Relaxed structures: Al3Ta3N8

One point defect at a time was put into Al3Ta3N8: N vacancy (site 8 of 8); Al vacancy (site 3 of 3). The perfect cell has 42 atoms. Its lattice was held, and the atoms relaxed.

A neutral N vacancy (site 8 of 8) in Al3Ta3N8 (Pm), 42-atom cell, spin-polarized, relaxed in PBEsol:
41
Lattice="3.5212 0 6.9112 -8.0326 0 0.0329 0 -9.965 0" pbc="T T T"
N -2.134 -8.306 0.011
N -2.134 -1.659 0.011
N -2.117 -4.983 0.054
Ta -5.764 -8.397 0.889
Ta -5.819 -4.983 0.94
Ta -5.764 -1.568 0.889
Ta -2.365 -8.305 1.916
Ta -2.365 -1.66 1.916
Ta -2.344 -4.983 1.996
N -4.336 -8.304 2.107
N -4.306 -4.983 2.083
N -4.336 -1.661 2.107
N 0.882 -8.298 2.215
N 0.882 -1.667 2.215
N 0.841 -4.983 2.307
N -1.476 -6.678 2.458
N -1.476 -3.287 2.458
N -1.528 0 2.55
Ta 0.573 0 3.224
Ta 0.51 -6.663 3.274
Ta 0.51 -3.302 3.274
Al -4.707 -8.302 4.034
Al -4.694 -4.983 3.986
Al -4.707 -1.663 4.034
N -5.687 -6.644 4.372
N -2.894 -4.983 4.41
N -5.687 -3.321 4.372
N -5.692 0 4.377
N -2.946 -8.315 4.583
N -2.946 -1.65 4.583
Al -2.107 0 4.686
N -0.292 0 4.946
Al -2.174 -6.637 4.993
N -0.306 -6.643 4.965
Al -2.174 -3.329 4.993
N -0.306 -3.322 4.965
Al 1.261 -6.621 5.99
Al 1.261 -3.344 5.99
Al 1.245 0 5.976
N -2.344 -6.663 6.908
N -2.344 -3.302 6.908

A neutral Al vacancy (site 3 of 3) in Al3Ta3N8 (Pm), 42-atom cell, spin-polarized, relaxed in PBEsol:
41
Lattice="3.5212 0 6.9112 -8.0326 0 0.0329 0 -9.965 0" pbc="T T T"
N -2.075 -4.983 0.012
N -1.979 -8.276 0.07
N -1.979 -1.689 0.07
Ta -5.931 -8.351 0.922
Ta -5.851 -4.983 0.914
Ta -5.931 -1.614 0.922
N -4.335 -8.389 1.946
Ta -2.338 -4.983 1.938
N -4.335 -1.576 1.946
Ta -2.361 -8.309 2.009
N -4.314 -4.983 2.029
Ta -2.361 -1.656 2.009
N 0.904 -4.983 2.322
N -1.406 -6.617 2.41
N -1.406 -3.348 2.41
N 0.913 -8.337 2.458
N 0.913 -1.628 2.458
N -1.491 0 2.53
Ta 0.493 -6.645 3.321
Ta 0.493 -3.321 3.321
Ta 0.355 0 3.455
Al -4.777 -8.314 3.884
Al -4.689 -4.983 3.949
Al -4.777 -1.651 3.884
N -2.969 -7.987 4.112
N -2.969 -1.978 4.112
N -5.675 -6.616 4.352
N -2.876 -4.983 4.36
N -5.675 -3.349 4.352
N -5.578 0 4.412
N -0.29 -6.675 5.04
Al -2.159 -6.58 4.992
Al -2.159 -3.385 4.992
N -0.29 -3.29 5.04
N -0.162 0 5.219
Al 1.352 -6.657 6.01
Al 1.352 -3.308 6.01
Al 1.507 0 6.073
N -2.509 -6.655 6.866
N -2.509 -3.31 6.866
N -2.682 0 6.901
